Computed properties of MgIrRhO6 (P312)

This crystal was built from CaRh2O6 (P-31m) by replacing Ca by Mg, then replacing 50% of the Rh by Ir in an ordered pattern.

Method
The geometry is from r2SCAN (our DFT code, 500 eV cutoff) under symmetry constraints. Values from the hybrid HSE06 (our DFT code), the machine-learned potential MACE-MPA-0 and the hybrid HSE12 (our DFT code) follow a separate relaxation.

Computing times, on virtual CPUs of a shared AMD EPYC server
Method | k-points | One run
r2SCAN (our DFT code) | 7×7×7 | 39 s on 1 CPU
r2SCAN (VASP) | 7×7×7 | not given
rSCAN (Quantum ESPRESSO) | 7×7×7 | not given
HSE06 (our DFT code) | 7×7×7 | 65 s on 4 CPUs
HSE12 (our DFT code) | 7×7×7 | 59 s on 4 CPUs
MACE-MPA-0 | n/a | under 1 s on 1 CPU
PBEsol+DMFT (w2dynamics) | 10×10×10 | not given
One run is the wall time to compute the 9-atom cell from scratch, at fixed geometry with those k-points, plus any analysis of its bands, orbitals and charges, which differs between methods. DMFT's k-points and times are for primitive cells, which can have fewer atoms, and one run covers its bands and all the iterations of its loop.

HSE06 tends to make a metal's bands too wide and its moments too large, so a GGA is often nearer to measurement. HSE12 tends to make a metal's bands too wide and its moments too large, so a GGA is often nearer to measurement. HSE12 is a refit of the screened hybrid HSE06, with more exact exchange. The density of states is a broadened average over interpolated bands, and can be 20% or more from the value at the Fermi level itself.

Properties
Formation energy (eV/atom): r2SCAN gives −1.194, HSE06 gives −0.905, MACE-MPA-0 gives −1.234
Volume per atom (Å³): r2SCAN gives 10.77, HSE06 gives 10.72, MACE-MPA-0 gives 11.33, HSE12 gives 10.64
Bulk modulus (GPa): MACE-MPA-0 gives 104
Density of states within 0.4 eV of E_F (states/eV per atom): r2SCAN gives 0.76, HSE06 gives 0.49, HSE12 gives 0.40

It has no band gap in r2SCAN, and the states at the Fermi level are mainly O p and Ir d. It has none in HSE06 or HSE12 either. Dynamical mean-field theory (PBEsol+DMFT in w2dynamics; U = 4.5 eV and J = 0.67 eV on Rh d; a static U of 8 eV on O p) describes the paramagnet at 600 K. Such results depend on U and J, and some true Mott insulators stay metals. The paramagnet is a Fermi liquid. It has a mass enhancement of 1.0 and no large unscreened d moment.

Stability
At 0 K, r2SCAN finds no imaginary vibration at the zone centre, though PBEsol in our DFT code finds almost no stiffness against one strain.

Structure
The crystal is trigonal (P312). Its primitive cell in POSCAR format:
MgIrRhO6
1.0
5.0222 0 0
-2.5111 4.3494 0
0 0 4.4362
O Mg Ir Rh
6 1 1 1
Direct
0.3451 0.9932 0.26
0.6481 0.9932 0.74
0.0068 0.3519 0.26
0.0068 0.6549 0.74
0.6481 0.6549 0.26
0.3451 0.3519 0.74
0 0 0
0.3333 0.6667 0.5
0.6667 0.3333 0.5